HfGeSi2N4O2 (P1)

This crystal was built from GeSiN2O (Cm; itself made from Si2N2O by substitution) by replacing 50% of the Ge by Hf in an ordered pattern.

GPAW relaxed the cell in PBE, with GPAW's PBE PAW data sets, plane waves to 850 eV, Gaussian smearing of 0.02 eV. That geometry also served for the hybrid PBE0@PBE (GPAW). A copy was also relaxed with the machine-learned potential MACE-MPA-0.

Computing times, on virtual CPUs of a shared server
Method | k-points | One run
PBE (GPAW) | 5×5×5 | 6.2 min on 4 CPUs
r2SCAN (VASP) | 5×5×5 | not given
PBE0@PBE (GPAW) | 3×3×3 | 3 min on 2 CPUs
MACE-MPA-0 | n/a | under 1 s on 1 CPU
One run is the wall time to compute the 10-atom cell from scratch, at fixed geometry with those k-points, plus any analysis of its bands, orbitals and charges, which differs between methods.

The crystal is triclinic (P1). Its primitive cell in POSCAR format:
HfGeSi2N4O2
1.0
-2.8441 4.7644 -0.0141
-2.8431 -4.7639 -0.1115
0.1109 0.0533 5.193
N O Si Hf Ge
4 2 2 1 1
Direct
0.3372 0.8422 0.6473
0.6779 0.0564 0.0916
0.0351 0.6549 0.1027
0.8445 0.3225 0.6099
0.2723 0.3098 0.2572
0.8427 0.8249 0.6833
0.6758 0.9999 0.7639
0.0093 0.6536 0.7709
0.3372 0.996 0.2909
0.9681 0.3398 0.2676

At 0 K, MACE-MPA-0 finds no imaginary vibration in a supercell of 80 atoms. Its PBE energy of mixing from GeSiN2O and HfSiN2O in the Cm structure is +26 meV/atom.

Property | Method and value
Band gap (eV) | PBE gives 3.65, PBE0@PBE gives 5.76
Formation energy (eV/atom) | PBE gives −1.325, MACE-MPA-0 gives −1.490
Volume per atom (Å³) | PBE gives 14.06, MACE-MPA-0 gives 13.77
Bulk modulus (GPa) | MACE-MPA-0 gives 86
Harmonic-mean hole mass (m_e) | PBE gives 1.55

In PBE the gap is direct; the valence edge is mainly N p.